Relaxed structures: SrCu2Al3

In SrCu2Al3, every Cu atom was replaced by Co, Ni, Pd or Au. Each began in the structure of SrCu2Al3, and the atoms and the lattice relaxed within its symmetry.

SrCu2Al3 (P6/mmm), relaxed in AM05 (VASP):
{"group": "P6/mmm", "cell": {"a": 5.483, "c": 4.077}, "sites": [["Al", "3g", 0, 0.5, 0.5], ["Cu", "2c", "1/3", "2/3", 0], ["Sr", "1a", 0, 0, 0]]}

SrCu2Al3 (P6/mmm), relaxed in r2SCAN+rVV10 (our DFT code):
{"group": "P6/mmm", "cell": {"a": 5.487, "c": 4.085}, "sites": [["Al", "3g", 0, 0.5, 0.5], ["Cu", "2c", "1/3", "2/3", 0], ["Sr", "1a", 0, 0, 0]]}

SrCu2Al3 (P6/mmm), relaxed in MS-B86bl (VASP):
{"group": "P6/mmm", "cell": {"a": 5.56, "c": 4.082}, "sites": [["Al", "3g", 0, 0.5, 0.5], ["Cu", "2c", "1/3", "2/3", 0], ["Sr", "1a", 0, 0, 0]]}

SrCu2Al3 (P6/mmm), relaxed in HSE06 (our DFT code):
{"group": "P6/mmm", "cell": {"a": 5.503, "c": 4.165}, "sites": [["Al", "3g", 0, 0.5, 0.5], ["Cu", "2c", "1/3", "2/3", 0], ["Sr", "1a", 0, 0, 0]]}

SrCo2Al3 (P6/mmm), relaxed in PBEsol (our DFT code):
{"group": "P6/mmm", "cell": {"a": 5.559, "c": 3.712}, "sites": [["Al", "3g", 0, 0.5, 0.5], ["Co", "2c", "1/3", "2/3", 0], ["Sr", "1a", 0, 0, 0]]}

SrCo2Al3 (P6/mmm), relaxed in AM05 (VASP):
{"group": "P6/mmm", "cell": {"a": 5.562, "c": 3.715}, "sites": [["Al", "3g", 0, 0.5, 0.5], ["Co", "2c", "1/3", "2/3", 0], ["Sr", "1a", 0, 0, 0]]}

SrCo2Al3 (P6/mmm), relaxed in r2SCAN+rVV10 (our DFT code):
{"group": "P6/mmm", "cell": {"a": 5.562, "c": 3.737}, "sites": [["Al", "3g", 0, 0.5, 0.5], ["Co", "2c", "1/3", "2/3", 0], ["Sr", "1a", 0, 0, 0]]}

SrCo2Al3 (P6/mmm), relaxed in MS-B86bl (VASP):
{"group": "P6/mmm", "cell": {"a": 5.641, "c": 3.72}, "sites": [["Al", "3g", 0, 0.5, 0.5], ["Co", "2c", "1/3", "2/3", 0], ["Sr", "1a", 0, 0, 0]]}

SrCo2Al3 (P6/mmm), relaxed in HSE06 (our DFT code):
{"group": "P6/mmm", "cell": {"a": 5.63, "c": 3.651}, "sites": [["Al", "3g", 0, 0.5, 0.5], ["Co", "2c", "1/3", "2/3", 0], ["Sr", "1a", 0, 0, 0]]}

SrNi2Al3 (P6/mmm), relaxed in PBEsol (our DFT code):
{"group": "P6/mmm", "cell": {"a": 5.487, "c": 3.88}, "sites": [["Al", "3g", 0, 0.5, 0.5], ["Ni", "2c", "1/3", "2/3", 0], ["Sr", "1a", 0, 0, 0]]}

SrNi2Al3 (P6/mmm), relaxed in AM05 (VASP):
{"group": "P6/mmm", "cell": {"a": 5.486, "c": 3.889}, "sites": [["Al", "3g", 0, 0.5, 0.5], ["Ni", "2c", "1/3", "2/3", 0], ["Sr", "1a", 0, 0, 0]]}

SrNi2Al3 (P6/mmm), relaxed in r2SCAN+rVV10 (our DFT code):
{"group": "P6/mmm", "cell": {"a": 5.483, "c": 3.913}, "sites": [["Al", "3g", 0, 0.5, 0.5], ["Ni", "2c", "1/3", "2/3", 0], ["Sr", "1a", 0, 0, 0]]}

SrNi2Al3 (P6/mmm), relaxed in MS-B86bl (VASP):
{"group": "P6/mmm", "cell": {"a": 5.605, "c": 3.85}, "sites": [["Al", "3g", 0, 0.5, 0.5], ["Ni", "2c", "1/3", "2/3", 0], ["Sr", "1a", 0, 0, 0]]}

SrNi2Al3 (P6/mmm), relaxed in HSE06 (our DFT code):
{"group": "P6/mmm", "cell": {"a": 5.543, "c": 3.879}, "sites": [["Al", "3g", 0, 0.5, 0.5], ["Ni", "2c", "1/3", "2/3", 0], ["Sr", "1a", 0, 0, 0]]}

SrPd2Al3 (P6/mmm), relaxed in PBEsol (our DFT code):
{"group": "P6/mmm", "cell": {"a": 5.551, "c": 4.163}, "sites": [["Al", "3g", 0, 0.5, 0.5], ["Pd", "2c", "1/3", "2/3", 0], ["Sr", "1a", 0, 0, 0]]}

SrPd2Al3 (P6/mmm), relaxed in AM05 (VASP):
{"group": "P6/mmm", "cell": {"a": 5.548, "c": 4.171}, "sites": [["Al", "3g", 0, 0.5, 0.5], ["Pd", "2c", "1/3", "2/3", 0], ["Sr", "1a", 0, 0, 0]]}

SrPd2Al3 (P6/mmm), relaxed in r2SCAN+rVV10 (our DFT code):
{"group": "P6/mmm", "cell": {"a": 5.555, "c": 4.192}, "sites": [["Al", "3g", 0, 0.5, 0.5], ["Pd", "2c", "1/3", "2/3", 0], ["Sr", "1a", 0, 0, 0]]}

SrPd2Al3 (P6/mmm), relaxed in MS-B86bl (VASP):
{"group": "P6/mmm", "cell": {"a": 5.654, "c": 4.144}, "sites": [["Al", "3g", 0, 0.5, 0.5], ["Pd", "2c", "1/3", "2/3", 0], ["Sr", "1a", 0, 0, 0]]}

SrPd2Al3 (P6/mmm), relaxed in HSE06 (our DFT code):
{"group": "P6/mmm", "cell": {"a": 5.614, "c": 4.163}, "sites": [["Al", "3g", 0, 0.5, 0.5], ["Pd", "2c", "1/3", "2/3", 0], ["Sr", "1a", 0, 0, 0]]}

SrAu2Al3 (P6/mmm), relaxed in AM05 (VASP):
{"group": "P6/mmm", "cell": {"a": 5.651, "c": 4.255}, "sites": [["Al", "3g", 0, 0.5, 0.5], ["Au", "2c", "1/3", "2/3", 0], ["Sr", "1a", 0, 0, 0]]}

SrAu2Al3 (P6/mmm), relaxed in r2SCAN+rVV10 (our DFT code):
{"group": "P6/mmm", "cell": {"a": 5.658, "c": 4.272}, "sites": [["Al", "3g", 0, 0.5, 0.5], ["Au", "2c", "1/3", "2/3", 0], ["Sr", "1a", 0, 0, 0]]}

SrAu2Al3 (P6/mmm), relaxed in MS-B86bl (VASP):
{"group": "P6/mmm", "cell": {"a": 5.731, "c": 4.252}, "sites": [["Al", "3g", 0, 0.5, 0.5], ["Au", "2c", "1/3", "2/3", 0], ["Sr", "1a", 0, 0, 0]]}

SrAu2Al3 (P6/mmm), relaxed in HSE06 (our DFT code):
{"group": "P6/mmm", "cell": {"a": 5.669, "c": 4.314}, "sites": [["Al", "3g", 0, 0.5, 0.5], ["Au", "2c", "1/3", "2/3", 0], ["Sr", "1a", 0, 0, 0]]}

SrPd2Al3 (P6/mmm), held on the lattice of SrCu2Al3, relaxed in r2SCAN (our DFT code):
{"group": "P6/mmm", "cell": {"a": 5.505, "c": 4.094}, "sites": [["Al", "3g", 0, 0.5, 0.5], ["Pd", "2c", "1/3", "2/3", 0], ["Sr", "1a", 0, 0, 0]]}

SrPd2Al3 (P6/mmm), held on the lattice of SrCu2Al3, relaxed in PBEsol (our DFT code):
{"group": "P6/mmm", "cell": {"a": 5.482, "c": 4.062}, "sites": [["Al", "3g", 0, 0.5, 0.5], ["Pd", "2c", "1/3", "2/3", 0], ["Sr", "1a", 0, 0, 0]]}

SrPd2Al3 (P6/mmm), held on the lattice of SrCu2Al3, relaxed in AM05 (VASP):
{"group": "P6/mmm", "cell": {"a": 5.483, "c": 4.077}, "sites": [["Al", "3g", 0, 0.5, 0.5], ["Pd", "2c", "1/3", "2/3", 0], ["Sr", "1a", 0, 0, 0]]}

SrPd2Al3 (P6/mmm), held on the lattice of SrCu2Al3, relaxed in r2SCAN+rVV10 (our DFT code):
{"group": "P6/mmm", "cell": {"a": 5.487, "c": 4.086}, "sites": [["Al", "3g", 0, 0.5, 0.5], ["Pd", "2c", "1/3", "2/3", 0], ["Sr", "1a", 0, 0, 0]]}

SrPd2Al3 (P6/mmm), held on the lattice of SrCu2Al3, relaxed in MS-B86bl (VASP):
{"group": "P6/mmm", "cell": {"a": 5.562, "c": 4.082}, "sites": [["Al", "3g", 0, 0.5, 0.5], ["Pd", "2c", "1/3", "2/3", 0], ["Sr", "1a", 0, 0, 0]]}

SrPd2Al3 (P6/mmm), held on the lattice of SrCu2Al3, relaxed in HSE06 (our DFT code):
{"group": "P6/mmm", "cell": {"a": 5.503, "c": 4.165}, "sites": [["Al", "3g", 0, 0.5, 0.5], ["Pd", "2c", "1/3", "2/3", 0], ["Sr", "1a", 0, 0, 0]]}
